Crystal record: AlSiSb (P3m1)

AlSiSb was modelled from AlSiP (P3m1) by replacing P by Sb.

How was it computed?
We optimised the atoms and lattice with plane-wave HSE06 in VASP, keeping the symmetry. For comparison we relaxed it with r2SCAN (VASP) and the machine-learned potential PET-MAD-S 1.6.

Computing times, on virtual CPUs of a shared Intel Xeon server
Method | k-points | One run
HSE06 (VASP) | 4×4×2 | not given
r2SCAN (VASP) | 7×7×3 | not given
MS2 (GPAW) | 7×7×3 | 1.9 min on 2 CPUs
TASK (GPAW) | 7×7×3 | 53 s on 2 CPUs
HSE12 (VASP) | 4×4×2 | not given
PET-MAD-S 1.6 | n/a | under 1 s on 1 CPU
One run is the wall time to compute the 6-atom cell from scratch, at fixed geometry with those k-points, plus any analysis of its bands, orbitals and charges, which differs between methods. Semilocal runs correct the energies, forces and stresses of HSE06 (VASP) for a coarse k-mesh, and a single run's time leaves them out.

Spin-orbit coupling is left out of the properties listed below, though the crystal holds Sb. The HSE06 k-mesh is coarse, which can put its gap about 0.05 eV off.

What does the calculation predict?
Property | HSE06 | r2SCAN | PET-MAD-S 1.6
Band gap (eV) | 0.68 | 0.33 | n/a
Formation energy (eV/atom) | −0.047 | −0.026 | −0.044
Volume per atom (Å³) | 26.11 | 26.31 | 26.25
Bulk modulus (GPa) | n/a | n/a | 61
Harmonic-mean electron mass (m_e) | 0.139 | 0.135 | n/a
Harmonic-mean hole mass (m_e) | 0.21 | 0.20 | n/a

In HSE06 the gap is direct; the valence edge is mainly Sb p; the conduction edge is mainly Si s. Local-orbital PBEsol in the program SIESTA disagrees on the band gap, giving 0.08 eV. PBEsol in the program GPAW disagrees on the band gap, giving 0.08 eV. RPA@r2SCAN in the program VASP has no result, as it didn't converge within the allowed steps.

What is known of its stability?
At 0 K, PET-MAD-S 1.6 finds no imaginary vibration in a supercell of 24 atoms.

Where are the atoms?
The crystal is trigonal, P3m1 (No. 156), with a = 4.173 Å, c = 10.390 Å. Its sites are Al 1a (0, 0, 0.9801), 1b (1/3, 2/3, 0.3319); Si 1a (0, 0, 0.7428), 1c (2/3, 1/3, 0.6771); Sb 1b (1/3, 2/3, 0.0777), 1c (2/3, 1/3, 0.4276).